Relaxed structures: LaPtPdIn

In LaPtPdIn, every La atom was replaced by Y, Pr or Nd. Each began in the structure of LaPtPdIn, and the atoms and the lattice relaxed within its symmetry.

LaPtPdIn (P63mc), relaxed in PBEsol (VASP):
{"group": "P6_3mc", "cell": {"a": 4.62, "c": 9.211}, "sites": [["In", "2a", 0, 0, 0.2454], ["La", "2b", "1/3", "2/3", 0.9998], ["Pd", "2b", "1/3", "2/3", 0.3303], ["Pt", "2b", "1/3", "2/3", 0.6672]]}

YPtPdIn (P63mc), relaxed in PBEsol (VASP):
{"group": "P6_3mc", "cell": {"a": 4.534, "c": 8.849}, "sites": [["In", "2a", 0, 0, 0.2462], ["Pd", "2b", "1/3", "2/3", 0.3362], ["Pt", "2b", "1/3", "2/3", 0.6604], ["Y", "2b", "1/3", "2/3", 0]]}
